Co2V2O7 (C2/c)

This crystal was built from Cu2V2O7 (C2/c) by replacing Cu by Ni, then replacing Ni by Co.

Our DFT code relaxed the cell in r2SCAN, with our DFT code's soft PAW datasets, plane waves to 500 eV, Gaussian smearing of 0.1 eV. That geometry also served for the hybrid HSE06 (our DFT code). A copy was also relaxed with PBEsol (our DFT code).

Computing times, on virtual CPUs of a shared AMD EPYC server
Method | k-points | One run
r2SCAN (our DFT code) | 7×7×4 | 2.9 min on 4 CPUs
r2SCAN (VASP) | 7×7×4 | not given
PBEsol (our DFT code) | 7×7×4 | 2.7 min on 2 CPUs
r2SCAN (our DFT code, second run) | 7×7×4 | 87 s on 4 CPUs
HSE12s (our DFT code) | 7×7×4 | 4.6 min on 16 CPUs
HSE06 (our DFT code) | 7×7×4 | 5.6 min on 16 CPUs
PBEsol+DMFT (w2dynamics) | 6×6×4 | not given
One run is the wall time to compute the 22-atom cell from scratch, at fixed geometry with those k-points, plus any analysis of its bands, orbitals and charges, which differs between methods. DMFT's k-points and times are for primitive cells, which can have fewer atoms, and one run covers its bands and all the iterations of its loop.

Bulk Co2V2O7 was computed with parallel spins. At its relaxed geometry under PBEsol, the lower of two antiparallel starts ends within 15 meV per magnetic atom, so the true order is left open.

data_Co2V2O7
_symmetry_space_group_name_H-M 'C2/c'
_symmetry_Int_Tables_number 15
_cell_length_a 7.585
_cell_length_b 8.181
_cell_length_c 10.045
_cell_angle_alpha 90
_cell_angle_beta 111.68
_cell_angle_gamma 90
loop_
_atom_site_label
_atom_site_fract_x
_atom_site_fract_y
_atom_site_fract_z
O1 0 0.337 0.25
O2 0.1072 0.092 0.6057
O3 0.2621 0.0925 0.3885
O4 0.2739 0.2298 0.137
V1 0.2354 0.2644 0.2947
Co1 0.3301 0.4177 0.0277

At 0 K, the machine-learned potential PET-OMat-S finds no imaginary vibration at the zone centre.

Property | Method and value
Band gap (eV) | r2SCAN gives 0.99, HSE06 gives 2.91, PBEsol gives 0.06
Formation energy (eV/atom) | r2SCAN gives −2.077, PBEsol gives −1.781
Spin moment per atom (μB) | r2SCAN gives 0.55, HSE06 gives 0.55, PBEsol gives 0.55
Volume per atom (Å³) | r2SCAN gives 13.17, PBEsol gives 12.78

In r2SCAN the valence edge is mainly Co d; the conduction edge is mainly V d and Co d. Dynamical mean-field theory (PBEsol+DMFT in w2dynamics; U = 8.1 eV and J = 0.88 eV on Co d; U = 5.8 eV and J = 0.64 eV on V d; a static U of 8 eV on O p) describes the paramagnet at 600 K. Such results depend on U and J, and a gap is typically 0.6 eV off. The paramagnet is an insulator, whose states are 82% V and Co d just below the gap and 83% just above. It has a gap of about 2.1 eV and unscreened d moments of up to 2.8 μB.